Relaxed structures: Nb2CSn

The amount of N in Nb2CSn was varied, by putting it in place of one C atom in cells of 32 and 16 atoms. In each cell the atoms and the lattice relaxed.

Nb2CSn (P63/mmc), relaxed in r2SCAN (VASP):
{"group": "P6_3/mmc", "cell": {"a": 3.266, "c": 13.774}, "sites": [["C", "2a", 0, 0, 0], ["Nb", "4f", "1/3", "2/3", 0.0825], ["Sn", "2d", "1/3", "2/3", 0.75]]}

N substituting for C in Nb2CSn (P63/mmc), 12.5% N, relaxed in r2SCAN (VASP):
{"group": "P-3m1", "cell": {"a": 6.542, "c": 13.712}, "sites": [["C", "1b", 0, 0, 0.5], ["C", "3e", 0, 0.5, 0], ["C", "3f", 0, 0.5, 0.5], ["N", "1a", 0, 0, 0], ["Nb", "2d", "1/3", "2/3", 0.5822], ["Nb", "2d", "1/3", "2/3", 0.9171], ["Nb", "6i", 0.1664, 0.3328, 0.0813], ["Nb", "6i", 0.1666, 0.3331, 0.4173], ["Sn", "2d", "1/3", "2/3", 0.2487], ["Sn", "6i", 0.1665, 0.333, 0.7503]]}

N substituting for C in Nb2CSn (P63/mmc), 12.5% N, relaxed in PBEsol (VASP):
{"group": "P-3m1", "cell": {"a": 6.466, "c": 13.699}, "sites": [["C", "1b", 0, 0, 0.5], ["C", "3e", 0, 0.5, 0], ["C", "3f", 0, 0.5, 0.5], ["N", "1a", 0, 0, 0], ["Nb", "2d", "1/3", "2/3", 0.5825], ["Nb", "2d", "1/3", "2/3", 0.9169], ["Nb", "6i", 0.1662, 0.3324, 0.0817], ["Nb", "6i", 0.1666, 0.3332, 0.417], ["Sn", "2d", "1/3", "2/3", 0.2488], ["Sn", "6i", 0.1666, 0.3332, 0.7502]]}

N substituting for C in Nb2CSn (P63/mmc), 25% N, relaxed in r2SCAN (VASP):
16
Lattice="3.2707 0 0 -1.6353 2.8325 0 0 0 27.3728" pbc="T T T"
N 0 0 0
Nb 0 1.888 1.078
Sn 1.635 0.944 3.373
Nb 0 1.888 5.68
C 0 0 6.809
Nb 1.635 0.944 7.948
Sn 0 1.888 10.25
Nb 1.635 0.944 12.549
C 0 0 13.686
Nb 0 1.888 14.824
Sn 1.635 0.944 17.123
Nb 0 1.888 19.425
C 0 0 20.564
Nb 1.635 0.944 21.693
Sn 0 1.888 24
Nb 1.635 0.944 26.295

N substituting for C in Nb2CSn (P63/mmc), 25% N, relaxed in PBEsol (VASP):
16
Lattice="3.2326 0 0 -1.6163 2.7995 0 0 0 27.3517" pbc="T T T"
N 0 0 0
Nb 0 1.866 1.083
Sn 1.616 0.933 3.373
Nb 0 1.866 5.672
C 0 0 6.806
Nb 1.616 0.933 7.948
Sn 0 1.866 10.242
Nb 1.616 0.933 12.535
C 0 0 13.676
Nb 0 1.866 14.817
Sn 1.616 0.933 17.11
Nb 0 1.866 19.404
C 0 0 20.546
Nb 1.616 0.933 21.68
Sn 0 1.866 23.979
Nb 1.616 0.933 26.269
